Crystal record: RbCrSe2 (C2/c)

This crystal was derived from RbFeSe2 (C2/c) by replacing Fe by Cr.

We optimised the atoms and lattice with plane-wave PBEsol in VASP, keeping the symmetry. We then ran r2SCAN (VASP) on the result. For comparison we relaxed it with the machine-learned potential SevenNet-0.

Computing times, on virtual CPUs of a shared Intel Xeon server
Method | k-points | One run
PBEsol (VASP) | 6×4×3 | not given
r2SCAN (VASP) | 6×4×3 | not given
SCAN0 (VASP) | 3×3×2 | not given
HSE06 (VASP) | 3×3×2 | not given
SevenNet-0 | n/a | under 1 s on 1 CPU
PBEsol+DMFT (w2dynamics) | 6×6×6 | 11 min on 8 CPUs
One run is the wall time to compute the 16-atom cell from scratch, at fixed geometry with those k-points, plus any analysis of its bands, orbitals and charges, which differs between methods. DMFT's k-points and times are for primitive cells, which can have fewer atoms, and one run covers its bands and all the iterations of its loop.

Bulk RbCrSe2 was computed with one antiparallel order, which can lower its symmetry. At its relaxed geometry under PBEsol, the parallel order ends about 100 meV per magnetic atom higher, and no other order was tried.

The crystal is monoclinic (C2/c). Its 16-atom cell in extended XYZ format, in Å:
16
Lattice="2.094 0 -5.2533 -7.2396 0 0.1385 0 12.065 0" pbc="T T T"
Cr -3.096 0.009 -1.244
Cr -2.049 12.056 -3.871
Cr 0.523 6.041 -1.313
Cr 1.57 6.023 -3.94
Se -1.374 10.771 -2.07
Se -3.771 1.294 -3.045
Se -4.818 10.771 -0.418
Se -0.327 1.294 -4.697
Se -4.994 4.738 -2.001
Se -0.152 7.327 -3.114
Se -1.199 4.738 -0.487
Se -3.947 7.327 -4.628
Rb -3.096 7.776 -1.244
Rb -2.049 4.289 -3.871
Rb 0.523 1.743 -1.313
Rb 1.57 10.322 -3.94

Property | Method and value
Band gap (eV) | PBEsol gives 0.00, r2SCAN gives 0.48
Formation energy (eV/atom) | PBEsol gives −0.699, SevenNet-0 gives −0.839
Volume per atom (Å³) | PBEsol gives 28.46, SevenNet-0 gives 33.14
Bulk modulus (GPa) | SevenNet-0 gives 11
Harmonic-mean hole mass (m_e) | r2SCAN gives 1.73

It has no band gap in PBEsol. Dynamical mean-field theory (PBEsol+DMFT in w2dynamics; U = 4.5 eV and J = 0.7 eV on Cr d; a static U of 3 eV on Se p) describes the paramagnet at 600 K. Such results depend on U and J, and some true Mott insulators stay metals. The paramagnet is a bad metal, in which d electrons of Cr scatter too strongly to form quasiparticles, so it has no mass enhancement. It has unscreened d moments of up to 2.2 μB.

At 0 K, SevenNet-0 finds no imaginary vibration in a supercell of 64 atoms.